Na2Hg2GeSn (P-6m2)

Na2Hg2GeSn was modelled from Sr2Zn2GeSn (P-6m2) by replacing Sr by Na, then replacing Zn by Hg.

We optimised the atoms and lattice with plane-wave r2SCAN in VASP, keeping the symmetry. For comparison we relaxed it with PBEsol (VASP), PBEsol+SOC (our DFT code) and the machine-learned potential SevenNet-l3i5.

Computing times, on virtual CPUs of a shared AMD EPYC server
Method | k-points | One run
r2SCAN (VASP) | 10×10×6 | not given
PBEsol (VASP) | 10×10×6 | not given
PBEsol+SOC (our DFT code) | 10×10×6 | 87 s on 1 CPU
r2SCAN+SOC (our DFT code) | 10×10×6 | 2.2 min on 1 CPU
HSE06 (our DFT code) | 8×8×5 | 66 s on 6 CPUs
SevenNet-l3i5 | n/a | under 1 s on 1 CPU
One run is the wall time to compute the 6-atom cell from scratch, at fixed geometry with those k-points, plus any analysis of its bands, orbitals and charges, which differs between methods.

A machine-learned potential finds that this structure, once disturbed, distorts and gains at least 11 meV per atom. Optical values are for the mean permittivity over polarisations, from direct transitions, broadened by 0.1 eV or more, and lack excitons, local fields and phonons. They have a k-mesh of their own (16×16×10), which can leave them a few per cent off. Free electrons have Gaussian fillings of 0.2 eV here, and an assumed damping of 0.1 eV. In tests on known metals, the reflectance of orange or red light was typically 5 points off, but up to 30 in coloured ones such as copper and gold. In tests on known crystals, the index and extinction at 193 nm were typically 0.1 off, and at times 0.6.

Property | Method and value
Formation energy (eV/atom) | r2SCAN gives −0.113, PBEsol gives −0.132, PBEsol+SOC gives −0.167, SevenNet-l3i5 gives −0.107
Volume per atom (Å³) | r2SCAN gives 23.73, PBEsol gives 23.18, PBEsol+SOC gives 22.86, SevenNet-l3i5 gives 24.27
Reflectance at 589 nm (%) | r2SCAN gives 54.0, PBEsol gives 62.9
Refractive index at 589 nm | r2SCAN gives 3.78, PBEsol gives 3.54
Extinction coefficient at 193 nm | r2SCAN gives 1.65, PBEsol gives 1.63
Bulk modulus (GPa) | SevenNet-l3i5 gives 34

It has no band gap in r2SCAN. It has none in HSE06 either.

At 0 K, PBEsol+SOC finds it unstable, with imaginary vibration at the zone centre (down to 46i cm⁻¹).

data_Na2Hg2GeSn
_symmetry_space_group_name_H-M 'P-6m2'
_symmetry_Int_Tables_number 187
_cell_length_a 4.814
_cell_length_b 4.814
_cell_length_c 7.094
_cell_angle_alpha 90
_cell_angle_beta 90
_cell_angle_gamma 120
loop_
_atom_site_label
_atom_site_fract_x
_atom_site_fract_y
_atom_site_fract_z
Hg1 0.3333 0.6667 0
Hg2 0.6667 0.3333 0.5
Ge1 0.6667 0.3333 0
Na1 0 0 0.24
Sn1 0.3333 0.6667 0.5